CsVS3 (P-1)

The starting structure is a calculated one from the Alexandria database (agm003140018).

How was it computed?
We optimised the atoms and lattice with plane-wave PBEsol in our DFT code, keeping the symmetry. We then ran r2SCAN (Quantum ESPRESSO) on the result. For comparison we relaxed it with the machine-learned potential MACE-MPA-0.

Computing times, on virtual CPUs of a shared AMD EPYC server
Method | k-points | One run
PBEsol (our DFT code) | 7×6×5 | 80 s on 8 CPUs
r2SCAN (Quantum ESPRESSO) | 7×6×5 | not given
HSE12s (VASP) | 4×3×3 | not given
HSE06 (VASP) | 4×3×3 | not given
MACE-MPA-0 | n/a | under 1 s on 1 CPU
PBEsol+DMFT (w2dynamics) | 6×6×6 | not given
One run is the wall time to compute the 10-atom cell from scratch, at fixed geometry with those k-points, plus any analysis of its bands, orbitals and charges, which differs between methods. DMFT's k-points and times are for primitive cells, which can have fewer atoms, and one run covers its bands and all the iterations of its loop.

The formation energy's elemental references include the S8 molecule. The density of states is a broadened average over interpolated bands, and can be 20% or more from the value at the Fermi level itself. The spins were started parallel, and another order may lie lower.

Where are the atoms?
Triclinic, P-1 (No. 2), with a = 5.807 Å, b = 7.066 Å, c = 7.769 Å, α = 107.4°, β = 102.5°, γ = 109.1°
S 2i (0.182, 0.642, 0.579), 2i (0.207, 0.239, 0.683), 2i (0.637, 0.063, 0.737)
V 2i (0.784, 0.065, 0.501)
Cs 2i (0.213, 0.339, 0.154)

What is known of its stability?
At 0 K, MACE-MPA-0 finds no imaginary vibration in a supercell of 80 atoms.

What does the calculation predict?
Property | Method and value
Formation energy (eV/atom) | PBEsol gives −1.037, MACE-MPA-0 gives −0.989
Bulk modulus (GPa) | MACE-MPA-0 gives 22
Density of states within 0.4 eV of E_F (states/eV per atom) | PBEsol gives 0.35, r2SCAN gives 0.16

r2SCAN-L in the program VASP has no result, as it failed a test of convergence.